Relaxed structures: In2B5AlN8

Biaxial strain was applied to In2B5AlN8 in the (0001) plane. Positive strain is tensile. Indices refer to the conventional cell of the ordered crystal (P3m1). The atoms and the rest of the lattice relaxed, so that the only stress is the imposed one.

In2B5AlN8 (P3m1), -2% biaxial strain in the (0001) plane, relaxed in PBE (Quantum ESPRESSO):
{"group": "P3m1", "cell": {"a": 2.804, "c": 19.795}, "sites": [["Al", "1a", 0, 0, 0.093], ["B", "1a", 0, 0, 0.3857], ["B", "1a", 0, 0, 0.6597], ["B", "1a", 0, 0, 0.8715], ["B", "1c", "2/3", "1/3", 0.7658], ["B", "1c", "2/3", "1/3", 0.9773], ["In", "1c", "2/3", "1/3", 0.2497], ["In", "1c", "2/3", "1/3", 0.5231], ["N", "1a", 0, 0, 0.1854], ["N", "1a", 0, 0, 0.4602], ["N", "1a", 0, 0, 0.7382], ["N", "1a", 0, 0, 0.9492], ["N", "1c", "2/3", "1/3", 0.0535], ["N", "1c", "2/3", "1/3", 0.3596], ["N", "1c", "2/3", "1/3", 0.6344], ["N", "1c", "2/3", "1/3", 0.8437]]}

In2B5AlN8 (P3m1), -1% biaxial strain in the (0001) plane, relaxed in PBE (Quantum ESPRESSO):
{"group": "P3m1", "cell": {"a": 2.833, "c": 19.718}, "sites": [["Al", "1a", 0, 0, 0.0933], ["B", "1a", 0, 0, 0.3856], ["B", "1a", 0, 0, 0.6592], ["B", "1a", 0, 0, 0.8717], ["B", "1c", "2/3", "1/3", 0.7657], ["B", "1c", "2/3", "1/3", 0.9778], ["In", "1c", "2/3", "1/3", 0.2494], ["In", "1c", "2/3", "1/3", 0.5225], ["N", "1a", 0, 0, 0.186], ["N", "1a", 0, 0, 0.4605], ["N", "1a", 0, 0, 0.7378], ["N", "1a", 0, 0, 0.9495], ["N", "1c", "2/3", "1/3", 0.0542], ["N", "1c", "2/3", "1/3", 0.3594], ["N", "1c", "2/3", "1/3", 0.6336], ["N", "1c", "2/3", "1/3", 0.8436]]}

In2B5AlN8 (P3m1), +1% biaxial strain in the (0001) plane, relaxed in PBE (Quantum ESPRESSO):
{"group": "P3m1", "cell": {"a": 2.89, "c": 19.577}, "sites": [["Al", "1a", 0, 0, 0.0939], ["B", "1a", 0, 0, 0.3855], ["B", "1a", 0, 0, 0.6585], ["B", "1a", 0, 0, 0.8721], ["B", "1c", "2/3", "1/3", 0.7655], ["B", "1c", "2/3", "1/3", 0.9789], ["In", "1c", "2/3", "1/3", 0.2485], ["In", "1c", "2/3", "1/3", 0.5213], ["N", "1a", 0, 0, 0.1871], ["N", "1a", 0, 0, 0.4611], ["N", "1a", 0, 0, 0.7371], ["N", "1a", 0, 0, 0.9501], ["N", "1c", "2/3", "1/3", 0.0555], ["N", "1c", "2/3", "1/3", 0.3591], ["N", "1c", "2/3", "1/3", 0.6323], ["N", "1c", "2/3", "1/3", 0.8436]]}

In2B5AlN8 (P3m1), +2% biaxial strain in the (0001) plane, relaxed in PBE (Quantum ESPRESSO):
{"group": "P3m1", "cell": {"a": 2.919, "c": 19.512}, "sites": [["Al", "1a", 0, 0, 0.0941], ["B", "1a", 0, 0, 0.3855], ["B", "1a", 0, 0, 0.6582], ["B", "1a", 0, 0, 0.8723], ["B", "1c", "2/3", "1/3", 0.7654], ["B", "1c", "2/3", "1/3", 0.9794], ["In", "1c", "2/3", "1/3", 0.2481], ["In", "1c", "2/3", "1/3", 0.5207], ["N", "1a", 0, 0, 0.1876], ["N", "1a", 0, 0, 0.4614], ["N", "1a", 0, 0, 0.7368], ["N", "1a", 0, 0, 0.9503], ["N", "1c", "2/3", "1/3", 0.0561], ["N", "1c", "2/3", "1/3", 0.359], ["N", "1c", "2/3", "1/3", 0.6317], ["N", "1c", "2/3", "1/3", 0.8436]]}

In2B5AlN8 (P3m1), +2% biaxial strain in the (0001) plane, other dimensions held, relaxed in PBE (Quantum ESPRESSO):
{"group": "P3m1", "cell": {"a": 2.919, "c": 19.644}, "sites": [["Al", "1a", 0, 0, 0.094], ["B", "1a", 0, 0, 0.3856], ["B", "1a", 0, 0, 0.6585], ["B", "1a", 0, 0, 0.8723], ["B", "1c", "2/3", "1/3", 0.7656], ["B", "1c", "2/3", "1/3", 0.9793], ["In", "1c", "2/3", "1/3", 0.2481], ["In", "1c", "2/3", "1/3", 0.5208], ["N", "1a", 0, 0, 0.1873], ["N", "1a", 0, 0, 0.4612], ["N", "1a", 0, 0, 0.7369], ["N", "1a", 0, 0, 0.9502], ["N", "1c", "2/3", "1/3", 0.0558], ["N", "1c", "2/3", "1/3", 0.359], ["N", "1c", "2/3", "1/3", 0.632], ["N", "1c", "2/3", "1/3", 0.8435]]}
